Tetragonal B3SbP4 from first principles

B3SbP4 was modelled from Ga3AlP4 (P-4m2; itself made from GaP by substitution) by replacing Ga by B, then replacing Al by Sb.

Method
Structure relaxed by PBEsol in the program VASP. Relaxed separately: the machine-learned potential MACE-MPA-0.

Computing times, on virtual CPUs of a shared server
Method | k-points | One run
PBEsol (VASP) | 11×11×4 | not given
r2SCAN (GPAW) | 11×11×4 | 4.2 min on 4 CPUs
HSE06 (VASP) | 6×6×2 | not given
MACE-MPA-0 | n/a | under 1 s on 1 CPU
One run is the wall time to compute the 8-atom cell from scratch, at fixed geometry with those k-points, plus any analysis of its bands, orbitals and charges, which differs between methods.

The cell's proportions changed by 30% as it relaxed. A machine-learned potential finds that this structure, once disturbed, distorts and gains at least 104 meV per atom. The density of states is a broadened average over interpolated bands, and can be 20% or more from the value at the Fermi level itself. PBEsol: This metal's phonons change too much with the k-mesh or smearing to give. The formation energy's elemental references include orthorhombic P.

Structure
The crystal is tetragonal (P-4m2). Its primitive cell in POSCAR format:
B3SbP4
1.0
3.1371 0 0
0 3.1371 0
0 0 11.9666
Sb P B
1 4 3
Direct
0.5 0.5 0
0.5 0 0.5949
0 0.5 0.786
0.5 0 0.214
0 0.5 0.4051
0 0 0.3084
0.5 0.5 0.5
0 0 0.6916

Properties
Method | Formation energy (eV/atom) | Volume per atom (Å³) | Density of states at E_F (states/eV per atom)
PBEsol | −0.125 | 14.72 | 0.20
MACE-MPA-0 | −0.101 | 14.90 | n/a

It has no band gap in PBEsol, and the states at the Fermi level are mainly P p and Sb p.

Stability
At 0 K, PBEsol finds it unstable, with imaginary vibration at the zone centre (down to 66i cm⁻¹).